Relaxed structures: ScAlO3

In ScAlO3, every Sc atom was replaced by Ti, Y or In. Each began in the structure of ScAlO3, and the atoms and the lattice relaxed within its symmetry.

YAlO3 (R3c), held on the lattice of ScAlO3, relaxed in PBEsol (VASP):
{"group": "R3c", "cell": {"a": 5.07, "c": 13.142}, "sites": [["Al", "6a", 0, 0, 0.35], ["O", "18b", 0.1008, 0.3383, 0.9289], ["Y", "6a", 0, 0, 0.1133]]}
